Relaxed structures: GaS

A second layer was laid on a sheet of GaS, in different stackings. The atoms and the in-plane lattice relaxed, and the threefold axis kept the layers from sliding.

A sheet of GaS, relaxed in r2SCAN+D3(BJ) (VASP):
4
Lattice="3.5749 0 0 -1.7874 3.0959 0 0 0 17.575" pbc="T T F"
S 1.787 1.032 6.494
Ga 0 0 7.569
Ga 0 0 10.006
S 1.787 1.032 11.081

A sheet of GaS, relaxed in rev-vdW-DF2 (VASP):
4
Lattice="3.5959 0 0 -1.798 3.1142 0 0 0 17.575" pbc="T T F"
S 1.798 1.038 6.468
Ga 0 0 7.562
Ga 0 0 10.013
S 1.798 1.038 11.108

A sheet of GaS, relaxed in optB88-vdW (SIESTA):
4
Lattice="3.6454 0 0 -1.8227 3.157 0 0 0 17.575" pbc="T T F"
S 1.823 1.052 6.438
Ga 0 0 7.55
Ga 0 0 10.025
S 1.823 1.052 11.137

A sheet of GaS, two layers, parallel, S over Ga, relaxed in r2SCAN+D3(BJ) (VASP):
8
Lattice="3.5756 0 0 -1.7878 3.0966 0 0 0 25.23" pbc="T T F"
S 1.788 1.032 6.432
Ga 0 0 7.506
Ga 0 0 9.944
S 1.788 1.032 11.015
S 0 0 14.214
Ga 0 2.064 15.286
Ga 0 2.064 17.724
S 0 0 18.798

A sheet of GaS, two layers, parallel, S over Ga, relaxed in rev-vdW-DF2 (VASP):
8
Lattice="3.5998 0 0 -1.7999 3.1175 0 0 0 25.23" pbc="T T F"
S 1.8 1.039 6.427
Ga 0 0 7.52
Ga 0 0 9.973
S 1.8 1.039 11.065
S 0 0 14.166
Ga 0 2.078 15.257
Ga 0 2.078 17.71
S 0 0 18.803

A sheet of GaS, two layers, parallel, S over Ga, relaxed in optB88-vdW (SIESTA):
8
Lattice="3.6521 0 0 -1.826 3.1628 0 0 0 25.23" pbc="T T F"
S 1.826 1.054 6.38
Ga 0 0 7.489
Ga 0 0 9.965
S 1.826 1.054 11.073
S 0 0 14.158
Ga 0 2.109 15.265
Ga 0 2.109 17.74
S 0 0 18.85

A sheet of GaS, two layers, parallel, S over S, relaxed in r2SCAN+D3(BJ) (VASP):
8
Lattice="3.573 0 0 -1.7865 3.0943 0 0 0 25.93" pbc="T T F"
S 1.786 1.031 6.464
Ga 0 0 7.54
Ga 0 0 9.977
S 1.786 1.031 11.052
S 1.786 1.031 14.878
Ga 0 0 15.953
Ga 0 0 18.39
S 1.786 1.031 19.466

A sheet of GaS, two layers, parallel, S over S, relaxed in rev-vdW-DF2 (VASP):
8
Lattice="3.5956 0 0 -1.7978 3.1138 0 0 0 25.93" pbc="T T F"
S 1.798 1.038 6.457
Ga 0 0 7.552
Ga 0 0 10.005
S 1.798 1.038 11.1
S 1.798 1.038 14.83
Ga 0 0 15.926
Ga 0 0 18.378
S 1.798 1.038 19.473

A sheet of GaS, two layers, parallel, S over S, relaxed in optB88-vdW (SIESTA):
8
Lattice="3.6461 0 0 -1.8231 3.1576 0 0 0 25.93" pbc="T T F"
S 1.823 1.053 6.436
Ga 0 0 7.548
Ga 0 0 10.023
S 1.823 1.053 11.136
S 1.823 1.053 14.794
Ga 0 0 15.907
Ga 0 0 18.382
S 1.823 1.053 19.494

A sheet of GaS, two layers, turned 180°, S over Ga, relaxed in r2SCAN+D3(BJ) (VASP):
8
Lattice="3.5753 0 0 -1.7877 3.0963 0 0 0 25.23" pbc="T T F"
S 1.788 1.032 6.424
Ga 0 0 7.498
Ga 0 0 9.936
S 1.788 1.032 11.008
S 0 0 14.222
Ga 1.788 1.032 15.294
Ga 1.788 1.032 17.732
S 0 0 18.806

A sheet of GaS, two layers, turned 180°, S over Ga, relaxed in rev-vdW-DF2 (VASP):
8
Lattice="3.5981 0 0 -1.7991 3.1161 0 0 0 25.23" pbc="T T F"
S 1.799 1.039 6.39
Ga 0 0 7.484
Ga 0 0 9.938
S 1.799 1.039 11.032
S 0 0 14.198
Ga 1.799 1.039 15.292
Ga 1.799 1.039 17.746
S 0 0 18.84

A sheet of GaS, two layers, turned 180°, S over Ga, relaxed in optB88-vdW (SIESTA):
8
Lattice="3.6502 0 0 -1.8251 3.1612 0 0 0 25.23" pbc="T T F"
S 1.825 1.054 6.353
Ga 0 0 7.464
Ga 0 0 9.938
S 1.825 1.054 11.048
S 0 0 14.182
Ga 1.825 1.054 15.292
Ga 1.825 1.054 17.766
S 0 0 18.877

A sheet of GaS, two layers, turned 180°, S over a hollow, relaxed in r2SCAN+D3(BJ) (VASP):
8
Lattice="3.5756 0 0 -1.7878 3.0966 0 0 0 25.23" pbc="T T F"
S 1.788 1.032 6.433
Ga 0 0 7.507
Ga 0 0 9.945
S 1.788 1.032 11.017
S 0 2.064 14.213
Ga 0 0 15.285
Ga 0 0 17.723
S 0 2.064 18.797

A sheet of GaS, two layers, turned 180°, S over a hollow, relaxed in rev-vdW-DF2 (VASP):
8
Lattice="3.601 0 0 -1.8005 3.1185 0 0 0 25.23" pbc="T T F"
S 1.8 1.04 6.441
Ga 0 0 7.533
Ga 0 0 9.986
S 1.8 1.04 11.077
S 0 2.079 14.153
Ga 0 0 15.245
Ga 0 0 17.697
S 0 2.079 18.79

A sheet of GaS, two layers, turned 180°, S over a hollow, relaxed in optB88-vdW (SIESTA):
8
Lattice="3.6542 0 0 -1.8271 3.1646 0 0 0 25.23" pbc="T T F"
S 1.827 1.055 6.402
Ga 0 0 7.511
Ga 0 0 9.987
S 1.827 1.055 11.094
S 0 2.11 14.136
Ga 0 0 15.243
Ga 0 0 17.719
S 0 2.11 18.828
